Relaxed structures: B2CS

In B2CS, a fraction x of the S atoms was replaced by Se. Every composition used one cell of 16 atoms with 4 of these sites, and the atoms and the lattice relaxed.

B2CS (I-42d), relaxed in PBEsol+D3(BJ) (GPAW):
{"group": "I-42d", "cell": {"a": 4.107, "c": 8.134}, "sites": [["B", "8d", 0.1865, 0.75, 0.625], ["C", "4b", 0, 0, 0.5], ["S", "4a", 0, 0, 0]]}

B2CS (started in I-42d), relaxed in LAK (VASP):
{"group": "Fdd2", "cell": {"a": 5.888, "b": 5.889, "c": 8.24}, "sites": [["B", "16b", 0.0309, 0.219, 0.375], ["C", "8a", 0, 0, 0.25], ["S", "8a", 0, 0, 0.7499]]}

B8C4SeS3 (C2), relaxed in PBEsol (VASP):
{"group": "C2", "cell": {"a": 5.902, "b": 8.237, "c": 5.902, "beta": 90.01}, "sites": [["B", "4c", 0.0327, 0.628, 0.7919], ["B", "4c", 0.0327, 0.1247, 0.2817], ["B", "4c", 0.21, 0.8709, 0.534], ["B", "4c", 0.2162, 0.3763, 0.0315], ["C", "2a", 0, 0.5005, 0], ["C", "2b", 0, 0.9993, 0.5], ["C", "4c", 0.2495, 0.75, 0.7537], ["S", "2a", 0, 0.0003, 0], ["S", "4c", 0.2487, 0.75, 0.2484], ["Se", "2b", 0, 0.4998, 0.5]]}

B8C4SeS3 (C2), relaxed in r2SCAN (VASP):
{"group": "C2", "cell": {"a": 5.929, "b": 8.266, "c": 5.929, "beta": 90.01}, "sites": [["B", "4c", 0.033, 0.6278, 0.7915], ["B", "4c", 0.033, 0.1246, 0.2819], ["B", "4c", 0.2104, 0.8713, 0.5342], ["B", "4c", 0.216, 0.3762, 0.0319], ["C", "2a", 0, 0.5007, 0], ["C", "2b", 0, 0.9992, 0.5], ["C", "4c", 0.2494, 0.75, 0.7535], ["S", "2a", 0, 0.0003, 0], ["S", "4c", 0.2488, 0.75, 0.2484], ["Se", "2b", 0, 0.4998, 0.5]]}

B4C2SeS (I-4), relaxed in HSE06 (VASP):
{"group": "I-4", "cell": {"a": 4.214, "c": 8.295}, "sites": [["B", "8g", 0.176, 0.2573, 0.8774], ["C", "2a", 0, 0, 0], ["C", "2d", 0, 0.5, 0.75], ["S", "2b", 0, 0, 0.5], ["Se", "2c", 0, 0.5, 0.25]]}

B4C2SeS (I-4), relaxed in PBEsol (VASP):
{"group": "I-4", "cell": {"a": 4.216, "c": 8.297}, "sites": [["B", "8g", 0.1749, 0.2579, 0.6224], ["C", "2b", 0, 0, 0.5], ["C", "2d", 0, 0.5, 0.75], ["S", "2a", 0, 0, 0], ["Se", "2c", 0, 0.5, 0.25]]}

B4C2SeS (I-4), relaxed in r2SCAN (VASP):
{"group": "I-4", "cell": {"a": 4.236, "c": 8.326}, "sites": [["B", "8g", 0.175, 0.2571, 0.6228], ["C", "2b", 0, 0, 0.5], ["C", "2d", 0, 0.5, 0.75], ["S", "2a", 0, 0, 0], ["Se", "2c", 0, 0.5, 0.25]]}

B4C2SeS (I-4), relaxed in PBEsol+D3(BJ) (GPAW):
{"group": "I-4", "cell": {"a": 4.191, "c": 8.253}, "sites": [["B", "8g", 0.1754, 0.2581, 0.6224], ["C", "2b", 0, 0, 0.5], ["C", "2d", 0, 0.5, 0.75], ["S", "2a", 0, 0, 0], ["Se", "2c", 0, 0.5, 0.25]]}

B4C2SeS (started in I-4), relaxed in LAK (VASP):
{"group": "C2", "cell": {"a": 6.016, "b": 8.374, "c": 4.254, "beta": 135.0}, "sites": [["B", "4c", 0.1774, 0.1228, 0.9206], ["B", "4c", 0.2432, 0.3772, 0.5657], ["C", "2a", 0, 0, 0], ["C", "2b", 0, 0.25, 0.5], ["S", "2a", 0, 0.5, 0], ["Se", "2b", 0, 0.75, 0.5]]}

B8C4Se3S (C2), relaxed in PBEsol (VASP):
{"group": "C2", "cell": {"a": 6.025, "b": 8.356, "c": 6.026, "beta": 90.01}, "sites": [["B", "4c", 0.0421, 0.3777, 0.2834], ["B", "4c", 0.0425, 0.8747, 0.7935], ["B", "4c", 0.2085, 0.6263, 0.5439], ["B", "4c", 0.2143, 0.1213, 0.0408], ["C", "2a", 0, 0.9993, 0], ["C", "2b", 0, 0.5008, 0.5], ["C", "4c", 0.2496, 0.75, 0.7539], ["S", "2a", 0, 0.4997, 0], ["Se", "2b", 0, 0.0002, 0.5], ["Se", "4c", 0.2491, 0.75, 0.2488]]}

B8C4Se3S (C2), relaxed in r2SCAN (VASP):
{"group": "C2", "cell": {"a": 6.053, "b": 8.386, "c": 6.053, "beta": 90.01}, "sites": [["B", "4c", 0.0416, 0.3775, 0.2837], ["B", "4c", 0.0421, 0.8746, 0.7932], ["B", "4c", 0.2089, 0.6263, 0.5433], ["B", "4c", 0.2139, 0.1217, 0.0405], ["C", "2a", 0, 0.9992, 0], ["C", "2b", 0, 0.5009, 0.5], ["C", "4c", 0.2495, 0.75, 0.7536], ["S", "2a", 0, 0.4997, 0], ["Se", "2b", 0, 0.0002, 0.5], ["Se", "4c", 0.2492, 0.75, 0.2488]]}

B2CSe (I-42d), relaxed in LAK (VASP):
{"group": "I-42d", "cell": {"a": 4.342, "c": 8.498}, "sites": [["B", "8d", 0.1675, 0.75, 0.125], ["C", "4a", 0, 0, 0], ["Se", "4b", 0, 0, 0.5]]}
